Relaxed structures: Mg2SnGeO6

One point defect at a time was put into Mg2SnGeO6: Sn-on-Ge antisite; Sn interstitial. The perfect cell has 40 atoms. Its lattice was held, and the atoms relaxed.

A neutral Sn-on-Ge antisite in Mg2SnGeO6 (R3), 40-atom cell, relaxed in PBEsol (VASP):
{"group": "R3", "cell": {"a": 10.262, "c": 13.85}, "sites": [["Ge", "9b", 0.167, 0.3342, 0.4845], ["Mg", "3a", 0, 0, 0.3598], ["Mg", "3a", 0, 0, 0.6442], ["Mg", "9b", 0.0042, 0.5027, 0.3574], ["Mg", "9b", 0.1664, 0.8329, 0.9763], ["O", "9b", 0.0003, 0.8189, 0.4195], ["O", "9b", 0.0028, 0.1525, 0.25], ["O", "9b", 0.0171, 0.3481, 0.0873], ["O", "9b", 0.0212, 0.8366, 0.0811], ["O", "9b", 0.0235, 0.687, 0.5779], ["O", "9b", 0.0255, 0.1867, 0.5799], ["O", "9b", 0.164, 0.146, 0.7518], ["O", "9b", 0.1648, 0.4771, 0.5799], ["Sn", "3a", 0, 0, 0.1472], ["Sn", "3a", 0, 0, 0.8531], ["Sn", "9b", 0.1696, 0.83, 0.1864]]}

A neutral Sn interstitial in Mg2SnGeO6 (R3), 40-atom cell, relaxed in PBEsol (VASP):
{"group": "R3", "cell": {"a": 10.262, "c": 13.85}, "sites": [["Ge", "3a", 0, 0, 0.7039], ["Ge", "9b", 0.1602, 0.3342, 0.9805], ["Mg", "3a", 0, 0, 0.1404], ["Mg", "3a", 0, 0, 0.8935], ["Mg", "9b", 0.0179, 0.5069, 0.852], ["Mg", "9b", 0.1648, 0.8252, 0.4741], ["O", "9b", 0.0054, 0.8202, 0.9187], ["O", "9b", 0.0129, 0.8102, 0.576], ["O", "9b", 0.0179, 0.162, 0.766], ["O", "9b", 0.0186, 0.1786, 0.0739], ["O", "9b", 0.0221, 0.3421, 0.5831], ["O", "9b", 0.0296, 0.6907, 0.0739], ["O", "9b", 0.1423, 0.4637, 0.068], ["O", "9b", 0.1652, 0.1387, 0.2454], ["Sn", "3a", 0, 0, 0.3462], ["Sn", "3a", 0, 0, 0.5331], ["Sn", "9b", 0.163, 0.8258, 0.6826]]}
